Relaxed structures: InGaSeTe

Sheets with different numbers of (0001) layers were taken from layered InGaSeTe, stacked as in the bulk. Indices refer to the conventional cell of the ordered crystal (R3m). Each sheet stands free in vacuum, and its atoms and in-plane lattice relaxed.

A sheet of InGaSeTe (R3m), 1 layer, relaxed in PBE+D3(BJ) (VASP):
4
Lattice="4.054 0 0 -2.027 3.5109 0 0 0 18.1827" pbc="T T F"
Se 0 0 6.492
In 2.027 1.17 7.769
Ga 2.027 1.17 10.392
Te 0 0 11.695

A sheet of InGaSeTe (R3m), 2 layers, relaxed in PBE+D3(BJ) (VASP):
8
Lattice="4.0564 0 0 -2.0282 3.5129 0 0 0 26.4529" pbc="T T F"
Se 0 0 6.481
In 2.028 1.171 7.756
Ga 2.028 1.171 10.378
Te 0 0 11.677
Se 2.028 1.171 14.781
In 0 2.342 16.054
Ga 0 2.342 18.676
Te 2.028 1.171 19.977

A sheet of InGaSeTe (R3m), 3 layers, relaxed in PBE+D3(BJ) (VASP):
12
Lattice="4.0598 0 0 -2.0299 3.5159 0 0 0 34.723" pbc="T T F"
Se 0 0 6.505
In 2.03 1.172 7.777
Ga 2.03 1.172 10.399
Te 0 0 11.695
Se 2.03 1.172 14.772
In 0 2.344 16.04
Ga 0 2.344 18.659
Te 2.03 1.172 19.954
Se 0 2.344 23.034
In 0 0 24.304
Ga 0 0 26.926
Te 0 2.344 28.225
